Computed properties of Mn2Fe3Pt3 (Pmm2)

This crystal was built from Mn2Fe3Co3 (Pmm2; itself made from MnFe3 by substitution) by replacing Co by Pt.

How was it computed?
The geometry is from PBEsol (GPAW, 650 eV cutoff) under symmetry constraints. Single-point runs followed with r2SCAN (VASP). Values from the machine-learned potential PET-OMat-S follow a separate relaxation.

Computing times, on virtual CPUs of a shared server
Method | k-points | One run
PBEsol (GPAW) | 16×5×9 | 17 min on 8 CPUs
r2SCAN (VASP) | 16×5×9 | not given
PET-OMat-S | n/a | under 1 s on 1 CPU
One run is the wall time to compute the 8-atom cell from scratch, at fixed geometry with those k-points, plus any analysis of its bands, orbitals and charges, which differs between methods.

The density of states is a broadened average over interpolated bands, and can be 20% or more from the value at the Fermi level itself. The formation energy's elemental references include antiferromagnetic fcc Mn. The spins were started parallel, and another order may lie lower.

Where are the atoms?
The crystal is orthorhombic (Pmm2). Its primitive cell in fractional coordinates:
a, b, c = 2.635, 8.4, 4.569 Å; α, β, γ = 90°, 90°, 90°
Mn 0.5 0 0.8217
Mn 0 0 0.355
Fe 0 0.2394 0.6657
Fe 0 0.7606 0.6657
Fe 0 0.5 0.3303
Pt 0.5 0.5 0.8188
Pt 0.5 0.2389 0.1713
Pt 0.5 0.7611 0.1713

What does the calculation predict?
Property | Method and value
Formation energy (eV/atom) | PET-OMat-S gives −0.116
Spin moment per atom (μB) | r2SCAN gives 2.15
Volume per atom (Å³) | PET-OMat-S gives 12.44
Bulk modulus (GPa) | PET-OMat-S gives 260
Density of states at E_F (states/eV per atom) | r2SCAN gives 0.69

What is known of its stability?
At 0 K, PET-OMat-S finds no imaginary vibration in a supercell of 64 atoms.